Relaxed structures: TaNb7C4N4

Biaxial strain was applied to TaNb7C4N4 in the (001) plane. Positive strain is tensile. Indices refer to the conventional cell of the ordered crystal (C2). The atoms and the rest of the lattice relaxed, so that the only stress is the imposed one.

TaNb7C4N4 (C2), relaxed in PBEsol (VASP):
{"group": "C2", "cell": {"a": 8.237, "b": 10.326, "c": 5.694, "beta": 133.69}, "sites": [["C", "4c", 0.0002, 0.834, 0.25], ["C", "4c", 0.2478, 0.0827, 0.4974], ["N", "4c", 0.0012, 0.3318, 0.7525], ["N", "4c", 0.2465, 0.0851, 0.9972], ["Nb", "2a", 0, 0.6668, 0], ["Nb", "2b", 0, 0.1663, 0.5], ["Nb", "2b", 0, 0.6671, 0.5], ["Nb", "4c", 0.2487, 0.9169, 0.748], ["Nb", "4c", 0.2493, 0.9163, 0.2504], ["Ta", "2a", 0, 0.1663, 0]]}

TaNb7C4N4 (C2), +0.8% biaxial strain in the (001) plane, relaxed in r2SCAN (VASP):
{"group": "C2", "cell": {"a": 8.247, "b": 10.49, "c": 5.73, "beta": 133.25}, "sites": [["C", "4c", 0.0003, 0.166, 0.7505], ["C", "4c", 0.2474, 0.9175, 0.9977], ["N", "4c", 0.0012, 0.6687, 0.2497], ["N", "4c", 0.246, 0.9145, 0.4946], ["Nb", "2a", 0, 0.3326, 0], ["Nb", "2b", 0, 0.3326, 0.5], ["Nb", "2b", 0, 0.834, 0.5], ["Nb", "4c", 0.2477, 0.0831, 0.7485], ["Nb", "4c", 0.2487, 0.0836, 0.2468], ["Ta", "2a", 0, 0.8337, 0]]}

TaNb7C4N4 (C2), +0.8% biaxial strain in the (001) plane, relaxed in PBEsol (VASP):
{"group": "C2", "cell": {"a": 8.194, "b": 10.408, "c": 5.701, "beta": 133.33}, "sites": [["C", "4c", 0.0003, 0.1661, 0.7504], ["C", "4c", 0.2477, 0.9175, 0.9979], ["N", "4c", 0.0011, 0.6684, 0.25], ["N", "4c", 0.2464, 0.9149, 0.4953], ["Nb", "2a", 0, 0.3329, 0], ["Nb", "2b", 0, 0.3328, 0.5], ["Nb", "2b", 0, 0.8337, 0.5], ["Nb", "4c", 0.2485, 0.0831, 0.749], ["Nb", "4c", 0.2494, 0.0836, 0.248], ["Ta", "2a", 0, 0.8335, 0]]}

TaNb7C4N4 (C2), +1.6% biaxial strain in the (001) plane, relaxed in r2SCAN (VASP):
{"group": "C2", "cell": {"a": 8.198, "b": 10.573, "c": 5.738, "beta": 132.84}, "sites": [["C", "4c", 0.0004, 0.1661, 0.7505], ["C", "4c", 0.2473, 0.9177, 0.9972], ["N", "4c", 0.0011, 0.6689, 0.2497], ["N", "4c", 0.246, 0.9145, 0.4941], ["Nb", "2a", 0, 0.3323, 0], ["Nb", "2b", 0, 0.3325, 0.5], ["Nb", "2b", 0, 0.8341, 0.5], ["Nb", "4c", 0.2473, 0.0831, 0.7477], ["Nb", "4c", 0.2489, 0.0835, 0.2465], ["Ta", "2a", 0, 0.8335, 0]]}

TaNb7C4N4 (C2), +1.6% biaxial strain in the (001) plane, relaxed in PBEsol (VASP):
{"group": "C2", "cell": {"a": 8.146, "b": 10.491, "c": 5.708, "beta": 132.92}, "sites": [["C", "4c", 0.0004, 0.1662, 0.7505], ["C", "4c", 0.2477, 0.9177, 0.9975], ["N", "4c", 0.001, 0.6686, 0.25], ["N", "4c", 0.2464, 0.9149, 0.4949], ["Nb", "2a", 0, 0.3326, 0], ["Nb", "2b", 0, 0.3327, 0.5], ["Nb", "2b", 0, 0.8338, 0.5], ["Nb", "4c", 0.2482, 0.083, 0.7483], ["Nb", "4c", 0.2496, 0.0835, 0.2477], ["Ta", "2a", 0, 0.8332, 0]]}

TaNb7C4N4 (C2), +2.4% biaxial strain in the (001) plane, relaxed in r2SCAN (VASP):
{"group": "C2", "cell": {"a": 8.149, "b": 10.657, "c": 5.745, "beta": 132.43}, "sites": [["C", "4c", 0.0005, 0.1662, 0.7506], ["C", "4c", 0.2472, 0.9179, 0.9967], ["N", "4c", 0.001, 0.6691, 0.2497], ["N", "4c", 0.2459, 0.9145, 0.4935], ["Nb", "2a", 0, 0.3318, 0], ["Nb", "2b", 0, 0.3324, 0.5], ["Nb", "2b", 0, 0.8341, 0.5], ["Nb", "4c", 0.2469, 0.083, 0.7469], ["Nb", "4c", 0.2491, 0.0834, 0.2462], ["Ta", "2a", 0, 0.8332, 0]]}

TaNb7C4N4 (C2), +2.4% biaxial strain in the (001) plane, relaxed in PBEsol (VASP):
{"group": "C2", "cell": {"a": 8.098, "b": 10.574, "c": 5.716, "beta": 132.51}, "sites": [["C", "4c", 0.0005, 0.1663, 0.7505], ["C", "4c", 0.2476, 0.9179, 0.9971], ["N", "4c", 0.001, 0.6688, 0.2501], ["N", "4c", 0.2463, 0.9149, 0.4944], ["Nb", "2a", 0, 0.3322, 0], ["Nb", "2b", 0, 0.3326, 0.5], ["Nb", "2b", 0, 0.8338, 0.5], ["Nb", "4c", 0.248, 0.0828, 0.7477], ["Nb", "4c", 0.2497, 0.0833, 0.2474], ["Ta", "2a", 0, 0.8329, 0]]}

TaNb7C4N4 (C2), +2.4% biaxial strain in the (001) plane, other dimensions held, relaxed in r2SCAN (VASP):
{"group": "C2", "cell": {"a": 8.298, "b": 10.657, "c": 5.79, "beta": 132.92}, "sites": [["C", "4c", 0.0005, 0.166, 0.7506], ["C", "4c", 0.2472, 0.9177, 0.9971], ["N", "4c", 0.0011, 0.669, 0.2495], ["N", "4c", 0.2455, 0.9142, 0.4935], ["Nb", "2a", 0, 0.3322, 0], ["Nb", "2b", 0, 0.3324, 0.5], ["Nb", "2b", 0, 0.8342, 0.5], ["Nb", "4c", 0.2469, 0.0832, 0.7475], ["Nb", "4c", 0.2484, 0.0837, 0.2457], ["Ta", "2a", 0, 0.8337, 0]]}

TaNb7C4N4 (C2), +2.4% biaxial strain in the (001) plane, other dimensions held, relaxed in PBEsol (VASP):
{"group": "C2", "cell": {"a": 8.244, "b": 10.574, "c": 5.76, "beta": 132.99}, "sites": [["C", "4c", 0.0004, 0.1661, 0.7505], ["C", "4c", 0.2475, 0.9176, 0.9974], ["N", "4c", 0.0011, 0.6687, 0.2499], ["N", "4c", 0.2461, 0.9146, 0.4945], ["Nb", "2a", 0, 0.3326, 0], ["Nb", "2b", 0, 0.3327, 0.5], ["Nb", "2b", 0, 0.8339, 0.5], ["Nb", "4c", 0.2479, 0.0831, 0.7482], ["Nb", "4c", 0.2492, 0.0836, 0.2472], ["Ta", "2a", 0, 0.8335, 0]]}
